Relaxed structures: Sn2OF2

One point defect at a time was put into Sn2OF2: O vacancy; Sn vacancy (3-fold site). The perfect cell has 30 atoms. Its lattice was held, and the atoms relaxed.

Sn2OF2 (C2/m), relaxed in r2SCAN+rVV10 (our DFT code):
{"group": "C2/m", "cell": {"a": 9.216, "b": 7.875, "c": 5.013, "beta": 97.36}, "sites": [["F", "8j", 0.1764, 0.1817, 0.704], ["O", "4i", 0.1074, 0, 0.1984], ["Sn", "4g", 0, 0.2083, 0], ["Sn", "4i", 0.212, 0.5, 0.5136]]}

Sn2OF2 (C2/m), relaxed in rVV10 (our DFT code):
{"group": "C2/m", "cell": {"a": 9.23, "b": 7.918, "c": 5.231, "beta": 97.92}, "sites": [["F", "8j", 0.1747, 0.1908, 0.7024], ["O", "4i", 0.1103, 0, 0.1953], ["Sn", "4g", 0, 0.2113, 0], ["Sn", "4i", 0.2121, 0.5, 0.5099]]}

Sn2OF2 (C2/m), relaxed in LDA (SIESTA):
{"group": "C2/m", "cell": {"a": 8.968, "b": 7.559, "c": 5.085, "beta": 98.0}, "sites": [["F", "8j", 0.1845, 0.1988, 0.715], ["O", "4i", 0.106, 0, 0.2049], ["Sn", "4g", 0, 0.2208, 0], ["Sn", "4i", 0.2031, 0.5, 0.514]]}

A neutral O vacancy in Sn2OF2 (C2/m), 30-atom cell, relaxed in r2SCAN+rVV10 (our DFT code):
29
Lattice="0 7.8747 0 -5.2742 -3.9373 4.9465 8.5501 0 5.0135" pbc="T T T"
Sn 0.032 1.55 0.104
Sn 0.032 6.325 0.104
Sn 2.18 0 2.128
Sn -2.292 3.937 2.378
Sn 1.652 3.937 2.507
F 1.196 1.408 3.421
F 1.196 6.467 3.421
F -3.418 -2.534 3.545
F -3.418 2.534 3.545
F 5.689 2.515 3.533
F 5.689 5.36 3.533
O -1.435 0 3.948
O 3.031 3.937 4.027
Sn -0.578 -1.636 4.958
Sn -0.578 1.636 4.958
Sn 3.891 2.291 5.002
Sn 3.891 5.584 5.002
O 0.287 0 5.939
O 4.743 3.937 6.006
F -2.377 -1.39 6.421
F -2.377 1.39 6.421
F 2.061 -2.503 6.482
F 6.654 1.416 6.469
F 2.061 2.503 6.482
F 6.654 6.459 6.469
Sn 1.659 0 7.483
Sn 5.541 0 7.634
Sn 0.9 3.937 7.56
O 2.414 3.937 8.979

A neutral O vacancy in Sn2OF2 (C2/m), 30-atom cell, relaxed in rVV10 (our DFT code):
29
Lattice="0 7.9175 0 -5.3211 -3.9588 5.1961 8.5235 0 5.157" pbc="T T T"
Sn 0.056 1.58 0.103
Sn 0.056 6.337 0.103
Sn 2.174 0 2.271
Sn -2.308 3.959 2.505
Sn 1.617 3.959 2.596
F 1.126 1.486 3.553
F 5.664 2.454 3.617
F 5.664 5.463 3.617
F 1.126 6.431 3.553
F -3.457 -2.48 3.714
F -3.457 2.48 3.714
O -1.52 0 4.158
O 2.976 3.959 4.176
Sn -0.635 -1.668 5.179
Sn -0.635 1.668 5.179
Sn 3.862 2.278 5.167
Sn 3.862 5.64 5.167
O 0.252 0 6.177
O 4.742 3.959 6.188
F 2.047 -2.448 6.738
F -2.453 -1.472 6.715
F -2.453 1.472 6.715
F 6.658 1.488 6.71
F 2.047 2.448 6.738
F 6.658 6.429 6.71
Sn 1.602 0 7.789
Sn 0.861 3.959 7.847
Sn 5.491 0 7.876
O 2.331 3.959 9.358

A neutral O vacancy in Sn2OF2 (C2/m), 30-atom cell, relaxed in LDA (SIESTA):
29
Lattice="0 7.5587 0 -5.1738 -3.7794 5.0543 8.2784 0 5.0066" pbc="T T T"
Sn 0.037 1.567 0.122
Sn 0.037 5.991 0.122
Sn 2.17 0 2.116
Sn -2.182 3.779 2.423
Sn 1.495 3.779 2.543
F 1.236 1.471 3.522
F 1.236 6.088 3.522
F 5.566 2.284 3.586
F 5.566 5.275 3.586
F -3.283 -2.314 3.705
F -3.283 2.314 3.705
O -1.358 0 3.931
O 2.93 3.779 4.024
Sn -0.592 -1.663 5.02
Sn -0.592 1.663 5.02
Sn 3.732 2.1 5.04
Sn 3.732 5.458 5.04
O 0.203 0 6.048
O 4.528 3.779 6.088
F -2.45 -1.424 6.433
F -2.45 1.424 6.433
F 6.345 1.475 6.443
F 6.345 6.084 6.443
F 1.873 -2.275 6.491
F 1.873 2.275 6.491
Sn 1.627 0 7.566
Sn 5.25 0 7.71
Sn 0.717 3.779 7.665
O 2.302 3.779 9.035

A neutral Sn vacancy (3-fold site) in Sn2OF2 (C2/m), 30-atom cell, relaxed in r2SCAN+rVV10 (our DFT code):
29
Lattice="0 7.8747 0 -5.2742 -3.9373 4.9465 8.5501 0 5.0135" pbc="T T T"
Sn 0.067 1.576 0.144
Sn 0.067 6.298 0.144
O 0.796 0 1.104
Sn -2.215 3.937 2.464
Sn 1.981 3.937 2.559
F 0.744 2.484 2.934
F 0.744 5.391 2.934
F 5.655 2.537 3.541
F 5.655 5.338 3.541
F -3.323 -2.49 3.564
F -3.323 2.49 3.564
O -1.418 0 3.951
O 3.127 3.937 4.113
Sn -0.628 -1.649 4.993
Sn -0.628 1.649 4.993
Sn 4.016 2.257 5.136
Sn 4.016 5.617 5.136
O 0.31 0 5.918
O 4.808 3.937 6.073
F -2.402 -1.343 6.357
F -2.402 1.343 6.357
F 6.563 1.438 6.416
F 6.563 6.437 6.416
F 2.079 -2.496 6.472
F 2.079 2.496 6.472
Sn 1.67 0 7.502
Sn 5.545 0 7.634
Sn 0.948 3.937 7.598
O 2.441 3.937 8.964

A neutral Sn vacancy (3-fold site) in Sn2OF2 (C2/m), 30-atom cell, relaxed in rVV10 (our DFT code):
29
Lattice="0 7.9175 0 -5.3211 -3.9588 5.1961 8.5235 0 5.157" pbc="T T T"
Sn 0.087 1.605 0.169
Sn 0.087 6.312 0.169
O 0.839 0 1.139
Sn -2.242 3.959 2.593
Sn 1.966 3.959 2.664
F 0.643 2.515 3.054
F 0.643 5.402 3.054
F 5.621 2.483 3.619
F 5.621 5.434 3.619
F -3.341 -2.427 3.765
F -3.341 2.427 3.765
O -1.439 0 4.127
O 3.074 3.959 4.274
Sn -0.664 -1.682 5.213
Sn -0.664 1.682 5.213
Sn 4.013 2.234 5.304
Sn 4.013 5.684 5.304
O 0.294 0 6.155
O 4.781 3.959 6.267
F 6.474 1.499 6.606
F 6.474 6.418 6.606
F 2.07 -2.42 6.734
F -2.484 -1.377 6.662
F -2.484 1.377 6.662
F 2.07 2.42 6.734
Sn 1.62 0 7.809
Sn 5.486 0 7.919
Sn 0.925 3.959 7.883
O 2.382 3.959 9.331

A neutral Sn vacancy (3-fold site) in Sn2OF2 (C2/m), 30-atom cell, relaxed in LDA (SIESTA):
29
Lattice="0 7.5587 0 -5.1738 -3.7794 5.0543 8.2784 0 5.0066" pbc="T T T"
Sn 0.095 1.589 0.164
Sn 0.095 5.97 0.164
O 0.826 0 1.139
Sn -2.083 3.779 2.479
Sn 1.904 3.779 2.543
F 0.586 2.325 2.883
F 0.586 5.234 2.883
F 5.452 2.327 3.547
F 5.452 5.231 3.547
F -3.147 -2.258 3.724
F -3.147 2.258 3.724
O -1.342 0 3.985
O 2.928 3.779 4.187
Sn -0.591 -1.684 5.057
Sn -0.591 1.684 5.057
Sn 3.88 2.057 5.189
Sn 3.88 5.502 5.189
O 0.324 0 5.99
O 4.584 3.779 6.154
F -2.414 -1.381 6.429
F -2.414 1.381 6.429
F 6.231 1.492 6.358
F 6.231 6.067 6.358
F 1.939 -2.252 6.551
F 1.939 2.252 6.551
Sn 1.644 0 7.622
Sn 5.28 0 7.748
Sn 0.776 3.779 7.695
O 2.314 3.779 9.048
